Crystal record: CrVHfN3 (P3m1)

CrVHfN3 was built from CrVZrN3 (P3m1; itself made from ZrN by substitution) by replacing Zr by Hf.

The geometry is from PBEsol (our DFT code, 420 eV cutoff) under symmetry constraints. Single-point runs followed with r2SCAN (Quantum ESPRESSO). Values from the machine-learned potential SevenNet-0 follow a separate relaxation.

Computing times, on virtual CPUs of a shared Intel Xeon server
Method | k-points | One run
PBEsol (our DFT code) | 13×13×5 | 1.8 min on 1 CPU
r2SCAN (Quantum ESPRESSO) | 13×13×5 | not given
SevenNet-0 | n/a | under 1 s on 1 CPU
PBEsol+DMFT (w2dynamics) | 22×22×8 | not given
One run is the wall time to compute the 6-atom cell from scratch, at fixed geometry with those k-points, plus any analysis of its bands, orbitals and charges, which differs between methods. DMFT's k-points and times are for primitive cells, which can have fewer atoms, and one run covers its bands and all the iterations of its loop.

Bulk CrVHfN3 was computed with parallel spins. At its relaxed geometry under PBEsol, the lower of two antiparallel starts ends within 15 meV per magnetic atom, so the true order is left open.

The crystal is trigonal (P3m1). Its primitive cell in JSON:
{"lattice_angstrom": [[-1.5178, 2.6289, 0.0], [-1.5178, -2.6289, 0.0], [0.0, 0.0, 7.1155]], "species": ["N", "N", "N", "V", "Cr", "Hf"], "fractional": [[0.0, 0.0, 0.9822], [0.6667, 0.3333, 0.674], [0.3333, 0.6667, 0.352], [0.0, 0.0, 0.5071], [0.3333, 0.6667, 0.8179], [0.6667, 0.3333, 0.1669]]}

Property | Method and value
Formation energy (eV/atom) | PBEsol gives −1.136, SevenNet-0 gives −1.105
Spin moment per atom (μB) | PBEsol gives 0.37, r2SCAN gives 0.51
Volume per atom (Å³) | PBEsol gives 9.46, SevenNet-0 gives 9.74
Bulk modulus (GPa) | PBEsol gives 273, SevenNet-0 gives 248

It has no band gap in PBEsol, and the states at the Fermi level are mainly V d and Cr d. The hybrid HSE06 in our DFT code has no result, as its electronic state failed the program's own checks. The hybrid HSE06 in the program VASP has no result, as it failed a test of convergence. Dynamical mean-field theory (PBEsol+DMFT in w2dynamics; U = 5.7 eV and J = 0.7 eV on Cr d; U = 5.8 eV and J = 0.64 eV on V d; a static U of 6 eV on N p) describes the paramagnet at 600 K. Such results depend on U and J, and some true Mott insulators stay metals. The paramagnet is a bad metal, in which d electrons of Cr scatter too strongly to form quasiparticles, so it has no mass enhancement. It has unscreened d moments of up to 2.4 μB.

At 0 K, SevenNet-0 finds it unstable, with imaginary vibration in a supercell of 24 atoms (down to 65i cm⁻¹).